Trigonal Ba2NiAl from first principles

Ba2NiAl was modelled from Ba2PtAl (R3m) by replacing Pt by Ni.

Method
r2SCAN: meta-GGA DFT, gave the structure
HSE06: hybrid DFT, relaxed for itself
PBEsol: plane-wave DFT, relaxed for itself
MACE-MPA-0: machine-learned potential, relaxed for itself

Computing times, on virtual CPUs of a shared AMD EPYC server
Method | k-points | One run
r2SCAN | 10×10×10 | 1.9 min on 1 CPU
PBEsol | 10×10×10 | 57 s on 1 CPU
r2SCAN+rVV10 | 10×10×10 | 2.1 min on 2 CPUs
HISS | 8×8×8 | 60 s on 6 CPUs
HSE06 | 8×8×8 | 55 s on 6 CPUs
MACE-MPA-0 | n/a | under 1 s on 1 CPU
PBEsol+DMFT (w2dynamics) | 10×10×10 | not given
One run is the wall time to compute the 4-atom cell from scratch, at fixed geometry with those k-points, plus any analysis of its bands, orbitals and charges, which differs between methods. DMFT's k-points and times are for primitive cells, which can have fewer atoms, and one run covers its bands and all the iterations of its loop.

The properties listed below are for a state with no moment on Ni. The Fermi velocity is from interpolated bands, which at times puts it 10 to 20% too low. HSE06 tends to make a metal's bands too wide and its moments too large, so a GGA is often nearer to measurement. The density of states is a broadened average over interpolated bands, and can be 20% or more from the value at the Fermi level itself.

Structure
The crystal is trigonal (R3m). Its primitive cell in extended XYZ format, in Å:
4
Lattice="2.1738 3.7652 0 -2.1738 3.7652 0 0 -2.5101 9.0556" pbc="T T T"
Al 0 0 6.748
Ba 0 5.02 9.025
Ba 0 5.02 4.473
Ni 0 2.51 6.749

Properties
Formation energy (eV/atom): r2SCAN gives −0.123, HSE06 gives −0.130, PBEsol gives −0.133, MACE-MPA-0 gives −0.147
Volume per atom (Å³): r2SCAN gives 37.06, HSE06 gives 37.52, PBEsol gives 34.69, MACE-MPA-0 gives 39.26
Bulk modulus (GPa): MACE-MPA-0 gives 13
Density of states at E_F (states/eV per atom): r2SCAN gives 1.11, HSE06 gives 0.94, PBEsol gives 1.07
Mean Fermi velocity (10⁵ m/s): r2SCAN gives 2.7, HSE06 gives 3.2, PBEsol gives 3.0

It has no band gap in r2SCAN. It has none in HISS or HSE06 either. Dynamical mean-field theory (PBEsol+DMFT in w2dynamics; U = 8.5 eV and J = 0.93 eV on Ni d) describes the paramagnet at 600 K. Such results depend on U and J. The paramagnet is a Fermi liquid. It has a mass enhancement of 1.1 and no large unscreened d moment.

Stability
At 0 K, MACE-MPA-0 finds no imaginary vibration in a supercell of 64 atoms.